Relaxed structures: Mg2Cd2SeTe3

One point defect at a time was put into Mg2Cd2SeTe3: Mg vacancy (next to 1 Se and 3 Te); Mg-on-Cd antisite (next to 4 Te); Te vacancy (site 1 of 3). The perfect cell has 32 atoms. Its lattice was held, and the atoms relaxed.

Mg2Cd2SeTe3 (C2), relaxed in r2SCAN:
{"group": "C2", "cell": {"a": 9.04, "b": 12.794, "c": 9.035, "beta": 90.02}, "sites": [["Cd", "2a", 0, 0.007, 0], ["Cd", "2b", 0, 0.4985, 0.5], ["Cd", "4c", 0.2414, 0.247, 0.7486], ["Mg", "2a", 0, 0.5006, 0], ["Mg", "2b", 0, 0.0129, 0.5], ["Mg", "4c", 0.2345, 0.2432, 0.2507], ["Se", "4c", 0.002, 0.1237, 0.2539], ["Te", "4c", 0.0046, 0.6268, 0.7528], ["Te", "4c", 0.2434, 0.8753, 0.5052], ["Te", "4c", 0.2474, 0.3744, 0.0044]]}

Mg2Cd2SeTe3 (C2), relaxed in PBEsol:
{"group": "C2", "cell": {"a": 8.977, "b": 12.71, "c": 8.971, "beta": 90.02}, "sites": [["Cd", "2a", 0, 0.0069, 0], ["Cd", "2b", 0, 0.4985, 0.5], ["Cd", "4c", 0.2416, 0.2472, 0.7487], ["Mg", "2a", 0, 0.5008, 0], ["Mg", "2b", 0, 0.0129, 0.5], ["Mg", "4c", 0.2338, 0.243, 0.2503], ["Se", "4c", 0.0002, 0.1234, 0.7479], ["Te", "4c", 0.0037, 0.6271, 0.7514], ["Te", "4c", 0.2443, 0.8752, 0.5043], ["Te", "4c", 0.2487, 0.3745, 0.0032]]}

A neutral Mg vacancy (next to 1 Se and 3 Te) in Mg2Cd2SeTe3 (C2), 32-atom cell, spin-polarized, relaxed in r2SCAN:
31
Lattice="9.0402 0 -0.0013 -4.5188 -6.3969 -9.034 -4.5188 6.3969 -9.034" pbc="T T T"
Te -4.577 1.606 -15.788
Se 0.014 1.562 -15.777
Te -2.234 -1.601 -13.585
Cd -4.602 -0.094 -13.5
Mg -0.024 0.157 -13.541
Te 2.126 -1.699 -13.381
Te 0.195 -4.554 -11.301
Cd -2.372 -3.298 -11.299
Te -4.496 1.628 -11.263
Se -0.026 1.577 -11.314
Mg -2.111 3.117 -11.288
Cd 2.154 3.177 -11.3
Te 2.188 -1.737 -9.234
Cd -4.47 -6.266 -9.113
Mg 0.069 -6.296 -9.088
Mg 4.431 -0.088 -9.086
Te -2.308 -1.616 -9
Cd 0.011 0.056 -9.01
Te -2.172 4.819 -9.041
Te 2.269 4.822 -8.999
Mg -2.431 -3.28 -6.76
Cd 2.346 -3.23 -6.822
Te 4.459 1.601 -6.85
Mg 2.1 3.125 -6.778
Se 0.021 1.568 -6.731
Cd -2.18 3.14 -6.722
Te -2.179 -1.574 -4.557
Te 2.275 -1.574 -4.492
Cd 4.581 0.073 -4.473
Mg 0.046 0.19 -4.46
Se 0.011 1.581 -2.293

A neutral Mg vacancy (next to 1 Se and 3 Te) in Mg2Cd2SeTe3 (C2), 32-atom cell, spin-polarized, relaxed in PBEsol (doubtful):
31
Lattice="8.9768 0 -0.0016 -4.4868 -6.355 -8.9703 -4.4868 6.355 -8.9703" pbc="T T T"
Se -0.007 1.549 -15.685
Te -4.53 1.594 -15.675
Te -2.223 -1.598 -13.466
Mg 0.025 0.129 -13.456
Cd -4.599 -0.122 -13.431
Te 2.123 -1.753 -13.199
Se -4.509 -4.73 -11.223
Te 0.271 -4.461 -11.231
Cd -2.312 -3.321 -11.215
Te -4.488 1.598 -11.205
Se -0.006 1.552 -11.22
Mg -2.095 3.086 -11.218
Cd 2.134 3.158 -11.215
Te 2.151 -1.783 -9.223
Cd -4.442 -6.217 -9.06
Mg 0.054 -6.235 -9.067
Te -2.273 -1.608 -8.957
Mg 4.383 -0.114 -9.026
Te -2.175 4.788 -8.976
Cd 0.036 0.047 -8.934
Te 2.256 4.797 -8.943
Cd 2.328 -3.192 -6.793
Te 4.441 1.591 -6.784
Mg -2.418 -3.258 -6.718
Se -0.017 1.568 -6.697
Mg 2.074 3.103 -6.727
Cd -2.177 3.178 -6.646
Te -2.174 -1.557 -4.511
Te 2.269 -1.548 -4.475
Cd 4.546 0.097 -4.409
Mg 0.04 0.217 -4.413

A neutral Mg-on-Cd antisite (next to 4 Te) in Mg2Cd2SeTe3 (C2), 32-atom cell, relaxed in r2SCAN:
32
Lattice="9.0402 0 -0.0013 -4.5188 -6.3969 -9.034 -4.5188 6.3969 -9.034" pbc="T T T"
Te -4.561 1.592 -15.805
Se 0.021 1.579 -15.775
Te -2.232 -1.568 -13.599
Mg -4.518 -0.015 -13.551
Mg 0.002 0.153 -13.552
Te 2.236 -1.568 -13.505
Te 0.04 -4.766 -11.27
Mg 2.399 -3.276 -11.306
Cd -2.341 -3.227 -11.311
Te -4.476 1.592 -11.297
Se -0.017 1.579 -11.329
Mg -2.125 3.102 -11.3
Cd 2.191 3.15 -11.31
Te 2.285 -1.609 -9.067
Te -2.236 4.789 -9.078
Mg 0.001 -6.385 -9.036
Cd -4.52 -6.306 -9.037
Te -2.281 -1.608 -8.99
Mg -4.518 0.012 -9.033
Cd 0.003 0.091 -9.031
Te 2.238 4.788 -9.003
Mg -2.393 -3.295 -6.769
Cd 2.332 -3.247 -6.76
Te 4.483 1.63 -6.8
Mg 2.124 3.12 -6.764
Cd -2.177 3.17 -6.757
Se 0.023 1.588 -6.739
Te -2.199 -1.597 -4.565
Te 2.201 -1.597 -4.47
Cd 4.521 -0.018 -4.518
Mg 0.001 0.165 -4.517
Se -0.021 1.588 -2.296

A neutral Mg-on-Cd antisite (next to 4 Te) in Mg2Cd2SeTe3 (C2), 32-atom cell, relaxed in PBEsol:
32
Lattice="8.9768 0 -0.0016 -4.4868 -6.355 -8.9703 -4.4868 6.355 -8.9703" pbc="T T T"
Se 0.001 1.566 -15.68
Te -2.213 -1.568 -13.496
Mg -4.486 -0.016 -13.456
Mg 0.002 0.154 -13.457
Te 2.218 -1.568 -13.417
Te 0.03 -4.735 -11.203
Mg 2.387 -3.26 -11.221
Cd -2.322 -3.207 -11.23
Te -4.452 1.596 -11.22
Se 0.004 1.566 -11.233
Mg -2.101 3.083 -11.214
Cd 2.175 3.135 -11.229
Cd -4.488 -6.267 -8.973
Mg 0.001 -6.34 -8.972
Te 2.258 -1.597 -8.994
Mg -4.487 0.015 -8.969
Cd 0.003 0.088 -8.969
Te -2.231 4.761 -9.001
Te -2.254 -1.594 -8.94
Te 2.233 4.758 -8.949
Te -0.033 -4.759 -6.722
Mg -2.384 -3.272 -6.728
Cd 2.316 -3.22 -6.714
Se 0.003 1.572 -6.708
Te 4.461 1.62 -6.74
Cd -2.163 3.148 -6.712
Mg 2.104 3.095 -6.722
Te -2.192 -1.588 -4.526
Cd 4.489 -0.02 -4.486
Mg 0.001 0.164 -4.486
Te 2.194 -1.588 -4.446
Se -0.002 1.572 -2.263

A neutral Te vacancy (site 1 of 3) in Mg2Cd2SeTe3 (C2), 32-atom cell, relaxed in r2SCAN:
31
Lattice="9.0402 0 -0.0013 -4.5188 -6.3969 -9.034 -4.5188 6.3969 -9.034" pbc="T T T"
Se -0.017 1.409 -15.891
Te 2.181 -1.569 -13.483
Te -2.212 -1.509 -13.547
Cd -4.583 0.061 -13.481
Mg 0.043 0.301 -13.506
Cd -2.39 -3.272 -11.284
Mg 2.455 -3.303 -11.312
Se 0.192 1.753 -11.297
Mg -2.016 3.061 -11.299
Te -4.491 1.75 -11.229
Cd 2.585 3.897 -10.782
Cd 3.974 5.966 -9.321
Cd 0.023 0.108 -9.197
Mg -0.22 -6.266 -9.104
Te 2.298 -1.626 -9.083
Mg -4.51 0.003 -9.1
Te -2.298 4.779 -9.106
Te -2.265 -1.625 -8.976
Te 0.009 -4.806 -6.822
Mg -2.459 -3.411 -6.786
Cd 2.446 -3.283 -6.778
Se 0.011 1.579 -6.797
Te 4.519 1.636 -6.843
Cd -2.144 3.235 -6.757
Mg 2.138 2.901 -6.396
Cd 4.545 -0.095 -4.584
Mg -0.049 0.12 -4.591
Te -2.2 -1.688 -4.54
Te 2.198 -1.625 -4.497
Se -0.032 1.506 -2.356
Te 4.58 1.618 -2.319

A neutral Te vacancy (site 1 of 3) in Mg2Cd2SeTe3 (C2), 32-atom cell, relaxed in PBEsol:
31
Lattice="8.9768 0 -0.0016 -4.4868 -6.355 -8.9703 -4.4868 6.355 -8.9703" pbc="T T T"
Se -0.058 1.368 -15.817
Te -4.456 1.518 -15.796
Te -2.216 -1.491 -13.386
Te 2.17 -1.542 -13.399
Cd -4.556 0.095 -13.383
Mg 0.033 0.31 -13.395
Cd -2.362 -3.28 -11.167
Mg 2.425 -3.281 -11.239
Te -4.512 1.796 -11.156
Se 0.221 1.784 -11.186
Mg -2.017 3.055 -11.198
Cd 2.486 3.906 -10.679
Cd 3.96 5.989 -9.215
Mg -4.487 0.016 -9.055
Cd 0.026 0.126 -9.116
Te 2.263 -1.612 -9.012
Te -2.284 4.804 -9.041
Te -2.238 -1.604 -8.909
Mg -2.433 -3.438 -6.772
Se -0.016 1.585 -6.76
Te 4.496 1.641 -6.795
Cd 2.393 -3.273 -6.737
Cd -2.141 3.244 -6.732
Mg 2.116 2.913 -6.346
Cd 4.517 -0.091 -4.574
Mg -0.06 0.104 -4.566
Te -2.202 -1.712 -4.504
Te 2.191 -1.621 -4.483
Se -0.031 1.476 -2.315
Te 4.542 1.579 -2.309
Mg 4.533 -0.06 -0.118
